Relaxed structures: FeIr3

In FeIr3, one Fe atom in 8 was replaced by Cd, Au or Bi. All runs used one cell of 32 atoms, in which the atoms and the lattice relaxed.

Cd substituting for Fe in FeIr3 (Pm-3m), 1 in 8, spin-polarized, relaxed in PBEsol (doubtful):
{"group": "Pm-3m", "cell": {"a": 7.563}, "sites": [["Cd", "1a", 0, 0, 0], ["Fe", "1b", 0.5, 0.5, 0.5], ["Fe", "3c", 0, 0.5, 0.5], ["Fe", "3d", 0, 0, 0.5], ["Ir", "12i", 0, 0.2577, 0.2577], ["Ir", "12j", 0.2503, 0.2503, 0.5]]}

Cd substituting for Fe in FeIr3 (Pm-3m), 1 in 8, spin-polarized, relaxed in r2SCAN (doubtful):
{"group": "Pm-3m", "cell": {"a": 7.653}, "sites": [["Cd", "1a", 0, 0, 0], ["Fe", "1b", 0.5, 0.5, 0.5], ["Fe", "3c", 0, 0.5, 0.5], ["Fe", "3d", 0, 0, 0.5], ["Ir", "12i", 0, 0.2563, 0.2563], ["Ir", "12j", 0.2506, 0.2506, 0.5]]}

Au substituting for Fe in FeIr3 (Pm-3m), 1 in 8, spin-polarized, relaxed in PBEsol (doubtful):
{"group": "Pm-3m", "cell": {"a": 7.553}, "sites": [["Au", "1a", 0, 0, 0], ["Fe", "1b", 0.5, 0.5, 0.5], ["Fe", "3c", 0, 0.5, 0.5], ["Fe", "3d", 0, 0, 0.5], ["Ir", "12i", 0, 0.2563, 0.2563], ["Ir", "12j", 0.2506, 0.2506, 0.5]]}

Au substituting for Fe in FeIr3 (Pm-3m), 1 in 8, spin-polarized, relaxed in r2SCAN (doubtful):
{"group": "Pm-3m", "cell": {"a": 7.647}, "sites": [["Au", "1a", 0, 0, 0], ["Fe", "1b", 0.5, 0.5, 0.5], ["Fe", "3c", 0, 0.5, 0.5], ["Fe", "3d", 0, 0, 0.5], ["Ir", "12i", 0, 0.2546, 0.2546], ["Ir", "12j", 0.2506, 0.2506, 0.5]]}

Bi substituting for Fe in FeIr3 (Pm-3m), 1 in 8, spin-polarized, relaxed in PBEsol:
{"group": "Pm-3m", "cell": {"a": 7.617}, "sites": [["Bi", "1a", 0, 0, 0], ["Fe", "1b", 0.5, 0.5, 0.5], ["Fe", "3c", 0, 0.5, 0.5], ["Fe", "3d", 0, 0, 0.5], ["Ir", "12i", 0, 0.2589, 0.2589], ["Ir", "12j", 0.2512, 0.2512, 0.5]]}

Bi substituting for Fe in FeIr3 (Pm-3m), 1 in 8, spin-polarized, relaxed in r2SCAN (doubtful):
{"group": "Pm-3m", "cell": {"a": 7.68}, "sites": [["Bi", "1a", 0, 0, 0], ["Fe", "1b", 0.5, 0.5, 0.5], ["Fe", "3c", 0, 0.5, 0.5], ["Fe", "3d", 0, 0, 0.5], ["Ir", "12i", 0, 0.2583, 0.2583], ["Ir", "12j", 0.2512, 0.2512, 0.5]]}
